Relaxed structures: In6SbAs5

In In6SbAs5, a fraction x of the In atoms was replaced by Al. Every composition used one cell of 12 atoms with 6 of these sites, and the atoms and the lattice relaxed.

In6SbAs5 (Cm), relaxed in BEEF-vdW (VASP):
{"group": "Cm", "cell": {"a": 7.75, "b": 13.431, "c": 7.832, "beta": 109.21}, "sites": [["As", "2a", 0.1059, 0, 0.3117], ["As", "4b", 0.1105, 0.3343, 0.332], ["As", "4b", 0.2231, 0.3343, 0.6699], ["In", "2a", 0.1158, 0.5, 0.8076], ["In", "2a", 0.2323, 0.5, 0.1976], ["In", "4b", 0.0946, 0.1757, 0.8064], ["In", "4b", 0.2335, 0.1699, 0.1976], ["Sb", "2a", 0.2227, 0, 0.6712]]}

AlIn5SbAs5 (P1), relaxed in PBEsol (our DFT code):
12
Lattice="-0.002 7.4408 0.0014 6.4535 -3.7221 0.0005 -2.1518 -1.2409 -7.1621" pbc="T T T"
In 2.157 -1.243 -5.793
In 0.004 2.454 -5.792
Al 4.276 2.51 -5.638
As -0.1 5.016 -4.964
As 4.302 -2.565 -4.824
As 2.223 1.276 -4.833
As 4.332 -2.508 -2.369
As 2.14 1.212 -2.372
Sb -0.003 5.003 -2.347
In 4.213 -0.07 -1.409
In 2.257 3.644 -1.415
In -0.004 0.138 -1.205

AlIn5SbAs5 (P1), relaxed in HSE06 (our DFT code):
12
Lattice="-0.0011 7.4759 0.0009 6.4826 -3.7389 0.0007 -2.1617 -1.2465 -7.182" pbc="T T T"
In 2.164 -1.249 -5.802
In 0.006 2.466 -5.801
Al 4.299 2.525 -5.654
As -0.103 5.042 -4.968
As 4.323 -2.579 -4.826
As 2.239 1.285 -4.836
As 4.347 -2.518 -2.381
As 2.153 1.221 -2.387
Sb -0.003 5.022 -2.364
In 4.235 -0.067 -1.418
In 2.264 3.662 -1.423
In -0.006 0.132 -1.223

Al3In3SbAs5 (Cm), relaxed in r2SCAN (our DFT code):
{"group": "Cm", "cell": {"a": 7.318, "b": 12.617, "c": 7.467, "beta": 109.11}, "sites": [["Al", "2a", 0.2214, 0.5, 0.217], ["Al", "4b", 0.0965, 0.1691, 0.7879], ["As", "2a", 0.2195, 0, 0.6953], ["As", "4b", 0.1129, 0.3381, 0.3293], ["As", "4b", 0.2325, 0.3288, 0.6778], ["In", "2a", 0.1115, 0.5, 0.8341], ["In", "4b", 0.2318, 0.1771, 0.17], ["Sb", "2a", 0.1002, 0, 0.3235]]}

Al3In3SbAs5 (Cm), relaxed in PBEsol (our DFT code):
{"group": "Cm", "cell": {"a": 7.292, "b": 12.571, "c": 7.442, "beta": 109.11}, "sites": [["Al", "2a", 0.1123, 0.5, 0.784], ["Al", "4b", 0.2369, 0.169, 0.2115], ["As", "2a", 0.1123, 0, 0.3043], ["As", "4b", 0.1013, 0.3293, 0.3214], ["As", "4b", 0.2211, 0.3378, 0.6712], ["In", "2a", 0.2213, 0.5, 0.166], ["In", "4b", 0.1014, 0.1773, 0.8301], ["Sb", "2a", 0.2328, 0, 0.6774]]}

Al3In3SbAs5 (Cm), relaxed in BEEF-vdW (VASP):
{"group": "Cm", "cell": {"a": 7.444, "b": 12.829, "c": 7.584, "beta": 109.18}, "sites": [["Al", "2a", 0.11, 0.5, 0.7784], ["Al", "4b", 0.2376, 0.1689, 0.2144], ["As", "2a", 0.1146, 0, 0.3043], ["As", "4b", 0.1001, 0.3283, 0.3214], ["As", "4b", 0.2205, 0.3382, 0.6714], ["In", "2a", 0.2204, 0.5, 0.1618], ["In", "4b", 0.1026, 0.1769, 0.8323], ["Sb", "2a", 0.2334, 0, 0.6766]]}

Al3In3SbAs5 (Cm), relaxed in HSE06 (our DFT code):
{"group": "Cm", "cell": {"a": 7.32, "b": 12.619, "c": 7.464, "beta": 109.12}, "sites": [["Al", "2a", 0.1119, 0.5, 0.7844], ["Al", "4b", 0.2365, 0.1691, 0.2114], ["As", "2a", 0.1143, 0, 0.3059], ["As", "4b", 0.1011, 0.329, 0.3231], ["As", "4b", 0.2201, 0.3382, 0.6701], ["In", "2a", 0.2228, 0.5, 0.1679], ["In", "4b", 0.1011, 0.1769, 0.8284], ["Sb", "2a", 0.2333, 0, 0.6759]]}

Al5InSbAs5 (Cm), relaxed in r2SCAN (our DFT code):
{"group": "Cm", "cell": {"a": 7.136, "b": 12.399, "c": 7.32, "beta": 108.92}, "sites": [["Al", "2a", 0.2388, 0.5, 0.2116], ["Al", "4b", 0.0927, 0.1769, 0.8083], ["Al", "4b", 0.2305, 0.1693, 0.1877], ["As", "2a", 0.1045, 0, 0.3], ["As", "4b", 0.1067, 0.3323, 0.3185], ["As", "4b", 0.229, 0.3274, 0.6754], ["In", "2a", 0.1251, 0.5, 0.8296], ["Sb", "2a", 0.2139, 0, 0.6789]]}

Al5InSbAs5 (Cm), relaxed in PBEsol (our DFT code):
{"group": "Cm", "cell": {"a": 7.114, "b": 12.363, "c": 7.307, "beta": 108.91}, "sites": [["Al", "2a", 0.2391, 0.5, 0.2115], ["Al", "4b", 0.0922, 0.1771, 0.8089], ["Al", "4b", 0.2307, 0.1693, 0.1873], ["As", "2a", 0.1054, 0, 0.3004], ["As", "4b", 0.1065, 0.3322, 0.3177], ["As", "4b", 0.2282, 0.3277, 0.6751], ["In", "2a", 0.126, 0.5, 0.8299], ["Sb", "2a", 0.2145, 0, 0.6802]]}

Al5InSbAs5 (Cm), relaxed in HSE06 (our DFT code):
{"group": "Cm", "cell": {"a": 7.135, "b": 12.398, "c": 7.318, "beta": 108.93}, "sites": [["Al", "2a", 0.2386, 0.5, 0.2109], ["Al", "4b", 0.0931, 0.1767, 0.8087], ["Al", "4b", 0.2305, 0.1694, 0.1879], ["As", "2a", 0.1049, 0, 0.3012], ["As", "4b", 0.1071, 0.3324, 0.3198], ["As", "4b", 0.2287, 0.3274, 0.6746], ["In", "2a", 0.1243, 0.5, 0.8282], ["Sb", "2a", 0.2134, 0, 0.6779]]}

Al6SbAs5 (Cm), relaxed in BEEF-vdW (VASP):
{"group": "Cm", "cell": {"a": 7.163, "b": 12.41, "c": 7.319, "beta": 108.99}, "sites": [["Al", "2a", 0.1221, 0.5, 0.8147], ["Al", "2a", 0.2313, 0.5, 0.191], ["Al", "4b", 0.0951, 0.1776, 0.8136], ["Al", "4b", 0.2306, 0.1695, 0.191], ["As", "2a", 0.1019, 0, 0.3], ["As", "4b", 0.1057, 0.3342, 0.3177], ["As", "4b", 0.2271, 0.3343, 0.6821], ["Sb", "2a", 0.2278, 0, 0.6856]]}
